Tetragonal MnFe2Sn from first principles

MnFe2Sn was derived from MnCu2Al (Fm-3m) by replacing Cu by Fe, then replacing Al by Sn.

How was it computed?
PBEsol: plane-wave DFT (GPAW), gave the structure
rVV10: plane-wave DFT (VASP), at the PBEsol geometry

Computing times, on virtual CPUs of a shared AMD EPYC server
Method | k-points | One run
PBEsol (GPAW) | 10×10×7 | 5.3 min on 8 CPUs
rVV10 (VASP) | 10×10×7 | not given
One run is the wall time to compute the 8-atom cell from scratch, at fixed geometry with those k-points, plus any analysis of its bands, orbitals and charges, which differs between methods.

The relaxed crystal lies within 0.1 Å of the higher symmetry I4/mmm. In a test of crystals so near a higher symmetry, about one in twenty had stopped over 1 meV per atom short of its minimum. The formation energy's elemental references include antiferromagnetic fcc Mn. The density of states is a broadened average over interpolated bands, and can be 20% or more from the value at the Fermi level itself. The spins were started antiparallel, and another order may lie lower.

Where are the atoms?
data_MnFe2Sn
_symmetry_space_group_name_H-M 'P4/mmm'
_symmetry_Int_Tables_number 123
_cell_length_a 4.034
_cell_length_b 4.034
_cell_length_c 6.29
_cell_angle_alpha 90
_cell_angle_beta 90
_cell_angle_gamma 90
loop_
_atom_site_label
_atom_site_fract_x
_atom_site_fract_y
_atom_site_fract_z
Sn1 0 0 0
Mn1 0 0 0.5
Fe1 0 0.5 0.2483
Sn2 0.5 0.5 0.5
Mn2 0.5 0.5 0

What does the calculation predict?
Property | PBEsol | rVV10
Formation energy (eV/atom) | 0.087 | n/a
Spin moment per atom (μB) | 0.29 | 0.23
Volume per atom (Å³) | 12.80 | n/a
Density of states within 0.4 eV of E_F (states/eV per atom) | 1.01 | 0.97

It has no band gap in PBEsol, and the states at the Fermi level are mainly Fe d. r2SCAN in the program GPAW has no result, as it relaxes the crystal to another structure.

What is known of its stability?
The machine-learned potential SevenNet-l3i5 relaxes the crystal into a higher symmetry, or very nearly so. In PBEsol it is unstable against its elements.